Relaxed structures: Fe3Al2Si3

In Fe3Al2Si3, one Al atom in 8 (13-fold site) was replaced by Mo or Pd. All runs used one cell of 32 atoms, in which the atoms and the lattice relaxed.

Mo substituting for Al (13-fold site) in Fe3Al2Si3 (P-1), 1 in 8, spin-polarized, relaxed in r2SCAN (doubtful):
32
Lattice="-3.4007 -6.1417 -0.0216 2.5415 -1.8523 6.8075 -5.8463 6.1382 0.0692" pbc="T T T"
Fe -3.278 -4.254 0.392
Al -7.036 -2.108 0.425
Fe -4.506 1.846 0.428
Si -5.721 -0.084 0.822
Si -1.033 -0.101 0.84
Fe -3.495 -0.259 1.628
Fe -8.058 -0.242 1.651
Al -4.435 -2.653 1.876
Al -5.777 3.457 1.919
Si -2.114 -4.229 2.393
Si -3.337 1.907 2.406
Fe -5.674 1.029 2.839
Fe -1.001 1.031 2.85
Si -6.82 -1.125 3.25
Si -2.203 -1.129 3.205
Si 0.115 -0.752 3.634
Si -4.517 -0.728 3.653
Fe -5.667 -2.892 4.001
Fe -1.036 -2.883 4.034
Si -3.385 -3.756 4.46
Si -4.614 2.334 4.49
Al -0.979 -5.331 4.907
Al -2.175 0.803 4.98
Fe 1.351 -1.631 5.249
Fe -3.28 -1.591 5.262
Si -1.051 -1.717 6.045
Si -5.618 -1.792 6.069
Fe -2.282 -3.703 6.438
Al 0.345 0.219 6.545
Fe -3.329 2.397 6.452
Al -4.262 0.195 6.6
Mo 0.126 -3.803 6.745

Mo substituting for Al (13-fold site) in Fe3Al2Si3 (P-1), 1 in 8, spin-polarized, relaxed in PBEsol (doubtful: the result may have an error that comes from the set-up or the analysis):
32
Lattice="-3.396 -6.1377 -0.0123 2.529 -1.8563 6.7913 -5.8246 6.1267 0.0648" pbc="T T T"
Fe -3.27 -4.255 0.396
Al -7.017 -2.116 0.442
Fe -4.489 1.839 0.427
Si -5.706 -0.086 0.828
Si -1.057 -0.073 0.837
Fe -8.053 -0.26 1.642
Fe -3.494 -0.27 1.626
Al -4.41 -2.651 1.887
Al -5.758 3.448 1.925
Si -2.11 -4.24 2.385
Si -3.314 1.882 2.395
Fe -5.66 1.026 2.833
Fe -1.001 1.035 2.85
Si -6.806 -1.156 3.228
Si -2.204 -1.162 3.179
Si 0.108 -0.734 3.645
Si -4.507 -0.711 3.663
Fe -5.661 -2.91 4.002
Fe -1.035 -2.895 4.027
Si -3.384 -3.755 4.46
Si -4.596 2.335 4.478
Al -0.975 -5.335 4.899
Al -2.185 0.796 4.964
Fe 1.352 -1.633 5.233
Fe -3.272 -1.599 5.254
Si -1.041 -1.732 6.033
Si -5.608 -1.807 6.05
Fe -2.273 -3.704 6.437
Al 0.343 0.223 6.5
Fe -3.335 2.391 6.462
Al -4.254 0.184 6.575
Mo 0.133 -3.81 6.734

Pd substituting for Al (13-fold site) in Fe3Al2Si3 (P-1), 1 in 8, relaxed in r2SCAN:
32
Lattice="-3.3857 -6.1787 0.0369 2.4975 -1.9097 6.8096 -5.7736 6.1485 0.0307" pbc="T T T"
Fe -3.322 -4.426 0.373
Al -6.973 -2.132 0.414
Fe -4.477 1.848 0.391
Si -1.091 -0.155 0.738
Si -5.706 -0.058 0.793
Pd -2.258 -2.242 0.898
Fe -8.015 -0.314 1.637
Fe -3.503 -0.201 1.632
Al -4.518 -2.748 1.872
Al -5.705 3.44 1.862
Si -2.136 -4.307 2.385
Si -3.336 1.915 2.375
Fe -1.018 1.01 2.81
Fe -5.615 1.019 2.858
Si -2.19 -1.145 3.18
Si -6.772 -1.138 3.257
Si -4.482 -0.774 3.647
Si 0.095 -0.783 3.619
Fe -5.632 -2.934 4.013
Fe -1.062 -2.938 4.037
Si -3.335 -3.801 4.471
Si -4.533 2.366 4.464
Al -0.94 -5.317 5.034
Al -2.149 0.79 4.957
Fe 1.343 -1.648 5.208
Fe -3.241 -1.64 5.25
Si -5.553 -1.854 6.069
Si -0.969 -1.905 6.092
Al -4.285 0.249 6.424
Al 0.308 0.165 6.431
Fe -3.294 2.393 6.368
Fe -2.223 -3.774 6.473

Pd substituting for Al (13-fold site) in Fe3Al2Si3 (P-1), 1 in 8, relaxed in PBEsol:
32
Lattice="-3.3883 -6.1765 0.0373 2.4942 -1.9066 6.7962 -5.7665 6.14 0.0313" pbc="T T T"
Fe -3.323 -4.435 0.371
Al -6.97 -2.136 0.409
Fe -4.472 1.841 0.389
Si -1.1 -0.158 0.749
Si -5.707 -0.058 0.802
Pd -2.264 -2.236 0.885
Fe -8.015 -0.322 1.631
Fe -3.512 -0.2 1.629
Al -4.5 -2.738 1.877
Al -5.686 3.441 1.866
Si -2.13 -4.309 2.374
Si -3.322 1.909 2.368
Fe -1.017 1.019 2.806
Fe -5.616 1.024 2.858
Si -6.77 -1.164 3.234
Si -2.193 -1.163 3.161
Si 0.092 -0.759 3.627
Si -4.483 -0.754 3.657
Fe -5.63 -2.944 4.003
Fe -1.063 -2.943 4.022
Si -3.343 -3.797 4.466
Si -4.544 2.363 4.464
Al -2.16 0.781 4.94
Al -0.955 -5.324 5.017
Fe -3.236 -1.641 5.244
Fe 1.344 -1.648 5.201
Si -5.545 -1.859 6.047
Si -0.96 -1.915 6.076
Al 0.306 0.164 6.424
Al -4.287 0.251 6.423
Fe -3.291 2.393 6.356
Fe -2.221 -3.772 6.463
